Relaxed structures: Al2AsP

One point defect at a time was put into Al2AsP: Al vacancy (next to 3 As and 1 P); Al vacancy (next to 1 As and 3 P); Al-on-P antisite (site 1 of 2). The perfect cell has 32 atoms. Its lattice was held, and the atoms relaxed.

A neutral Al vacancy (next to 3 As and 1 P) in Al2AsP (P3m1), 32-atom cell, relaxed in LDA (VASP):
{"group": "P3m1", "cell": {"a": 7.821, "c": 12.855}, "sites": [["Al", "1a", 0, 0, 0.4932], ["Al", "1c", "2/3", "1/3", 0.2503], ["Al", "1c", "2/3", "1/3", 0.7488], ["Al", "3d", 0.0007, 0.5004, 0.4912], ["Al", "3d", 0.1613, 0.3227, 0.2472], ["Al", "3d", 0.1673, 0.3346, 0.7529], ["Al", "3d", 0.5016, 0.0032, 0.0115], ["As", "1a", 0, 0, 0.6848], ["As", "1c", "2/3", "1/3", 0.9394], ["As", "3d", 0.0008, 0.5004, 0.683], ["As", "3d", 0.1639, 0.3277, 0.9434], ["P", "1a", 0, 0, 0.1782], ["P", "1c", "2/3", "1/3", 0.435], ["P", "3d", 0.0009, 0.5005, 0.1942], ["P", "3d", 0.1659, 0.3318, 0.4335]]}

A neutral Al vacancy (next to 1 As and 3 P) in Al2AsP (P3m1), 32-atom cell, spin-polarized, relaxed in LDA (VASP):
{"group": "P3m1", "cell": {"a": 7.821, "c": 12.855}, "sites": [["Al", "1a", 0, 0, 0.013], ["Al", "1c", "2/3", "1/3", 0.2493], ["Al", "1c", "2/3", "1/3", 0.7518], ["Al", "3d", 0.0013, 0.5006, 0.0063], ["Al", "3d", 0.1583, 0.3165, 0.7463], ["Al", "3d", 0.1684, 0.3368, 0.2537], ["Al", "3d", 0.5023, 0.0047, 0.4984], ["As", "1a", 0, 0, 0.6539], ["As", "1c", "2/3", "1/3", 0.9412], ["As", "3d", 0.0014, 0.5007, 0.6876], ["As", "3d", 0.1645, 0.3291, 0.9384], ["P", "1a", 0, 0, 0.1972], ["P", "1c", "2/3", "1/3", 0.4342], ["P", "3d", 0.0003, 0.5001, 0.1905], ["P", "3d", 0.1751, 0.3502, 0.4369]]}

A neutral Al-on-P antisite (site 1 of 2) in Al2AsP (P3m1), 32-atom cell, spin-polarized, relaxed in LDA (VASP):
{"group": "P3m1", "cell": {"a": 7.821, "c": 12.855}, "sites": [["Al", "1a", 0, 0, 0.1844], ["Al", "1a", 0, 0, 0.4921], ["Al", "1a", 0, 0, 0.9913], ["Al", "1c", "2/3", "1/3", 0.2508], ["Al", "1c", "2/3", "1/3", 0.7544], ["Al", "3d", 0.0019, 0.501, 0.0071], ["Al", "3d", 0.1678, 0.3356, 0.7472], ["Al", "3d", 0.175, 0.3499, 0.2574], ["Al", "3d", 0.5014, 0.0027, 0.4958], ["As", "1a", 0, 0, 0.6829], ["As", "1c", "2/3", "1/3", 0.9439], ["As", "3d", 0.1696, 0.3392, 0.9359], ["As", "3d", 0.5021, 0.0042, 0.6841], ["P", "1c", "2/3", "1/3", 0.4341], ["P", "3d", 0.1686, 0.3372, 0.4395], ["P", "3d", 0.5004, 0.0008, 0.1911]]}
